Relaxed structures: Ba2PbSnO6

Biaxial strain was applied to Ba2PbSnO6 in the (001) plane. Positive strain is tensile. The atoms and the rest of the lattice relaxed, so that the only stress is the imposed one.

Ba2PbSnO6 (P4/mmm), -1% biaxial strain in the (001) plane, relaxed in r2SCAN (VASP):
{"group": "P4/mmm", "cell": {"a": 4.173, "c": 8.494}, "sites": [["Ba", "2h", 0.5, 0.5, 0.2559], ["O", "2e", 0, 0.5, 0.5], ["O", "2f", 0, 0.5, 0], ["O", "2g", 0, 0, 0.2588], ["Pb", "1a", 0, 0, 0], ["Sn", "1b", 0, 0, 0.5]]}

Ba2PbSnO6 (P4/mmm), -1% biaxial strain in the (001) plane, relaxed in PBEsol (GPAW):
{"group": "P4/mmm", "cell": {"a": 4.159, "c": 8.458}, "sites": [["Ba", "2h", 0.5, 0.5, 0.2557], ["O", "2e", 0, 0.5, 0.5], ["O", "2f", 0, 0.5, 0], ["O", "2g", 0, 0, 0.2584], ["Pb", "1a", 0, 0, 0], ["Sn", "1b", 0, 0, 0.5]]}

Ba2PbSnO6 (P4/mmm), -0.5% biaxial strain in the (001) plane, relaxed in r2SCAN (VASP):
{"group": "P4/mmm", "cell": {"a": 4.194, "c": 8.469}, "sites": [["Ba", "2h", 0.5, 0.5, 0.2558], ["O", "2e", 0, 0.5, 0.5], ["O", "2f", 0, 0.5, 0], ["O", "2g", 0, 0, 0.2587], ["Pb", "1a", 0, 0, 0], ["Sn", "1b", 0, 0, 0.5]]}

Ba2PbSnO6 (P4/mmm), -0.5% biaxial strain in the (001) plane, relaxed in PBEsol (GPAW):
{"group": "P4/mmm", "cell": {"a": 4.18, "c": 8.434}, "sites": [["Ba", "2h", 0.5, 0.5, 0.2556], ["O", "2e", 0, 0.5, 0.5], ["O", "2f", 0, 0.5, 0], ["O", "2g", 0, 0, 0.2583], ["Pb", "1a", 0, 0, 0], ["Sn", "1b", 0, 0, 0.5]]}

Ba2PbSnO6 (P4/mmm), +0.5% biaxial strain in the (001) plane, relaxed in r2SCAN (VASP):
{"group": "P4/mmm", "cell": {"a": 4.236, "c": 8.421}, "sites": [["Ba", "2h", 0.5, 0.5, 0.2555], ["O", "2e", 0, 0.5, 0.5], ["O", "2f", 0, 0.5, 0], ["O", "2g", 0, 0, 0.2586], ["Pb", "1a", 0, 0, 0], ["Sn", "1b", 0, 0, 0.5]]}

Ba2PbSnO6 (P4/mmm), +0.5% biaxial strain in the (001) plane, relaxed in PBEsol (GPAW):
{"group": "P4/mmm", "cell": {"a": 4.222, "c": 8.388}, "sites": [["Ba", "2h", 0.5, 0.5, 0.2555], ["O", "2e", 0, 0.5, 0.5], ["O", "2f", 0, 0.5, 0], ["O", "2g", 0, 0, 0.2583], ["Pb", "1a", 0, 0, 0], ["Sn", "1b", 0, 0, 0.5]]}

Ba2PbSnO6 (P4/mmm), +1% biaxial strain in the (001) plane, relaxed in r2SCAN (VASP):
{"group": "P4/mmm", "cell": {"a": 4.257, "c": 8.398}, "sites": [["Ba", "2h", 0.5, 0.5, 0.2555], ["O", "2e", 0, 0.5, 0.5], ["O", "2f", 0, 0.5, 0], ["O", "2g", 0, 0, 0.2586], ["Pb", "1a", 0, 0, 0], ["Sn", "1b", 0, 0, 0.5]]}

Ba2PbSnO6 (P4/mmm), +1% biaxial strain in the (001) plane, relaxed in PBEsol (GPAW):
{"group": "P4/mmm", "cell": {"a": 4.243, "c": 8.366}, "sites": [["Ba", "2h", 0.5, 0.5, 0.2554], ["O", "2e", 0, 0.5, 0.5], ["O", "2f", 0, 0.5, 0], ["O", "2g", 0, 0, 0.2582], ["Pb", "1a", 0, 0, 0], ["Sn", "1b", 0, 0, 0.5]]}

Ba2PbSnO6 (P4/mmm), +1% biaxial strain in the (001) plane, other dimensions held, relaxed in r2SCAN (VASP):
{"group": "P4/mmm", "cell": {"a": 4.257, "c": 8.444}, "sites": [["Ba", "2h", 0.5, 0.5, 0.2557], ["O", "2e", 0, 0.5, 0.5], ["O", "2f", 0, 0.5, 0], ["O", "2g", 0, 0, 0.2589], ["Pb", "1a", 0, 0, 0], ["Sn", "1b", 0, 0, 0.5]]}

Ba2PbSnO6 (P4/mmm), +1% biaxial strain in the (001) plane, other dimensions held, relaxed in PBEsol (GPAW):
{"group": "P4/mmm", "cell": {"a": 4.243, "c": 8.411}, "sites": [["Ba", "2h", 0.5, 0.5, 0.2556], ["O", "2e", 0, 0.5, 0.5], ["O", "2f", 0, 0.5, 0], ["O", "2g", 0, 0, 0.2585], ["Pb", "1a", 0, 0, 0], ["Sn", "1b", 0, 0, 0.5]]}
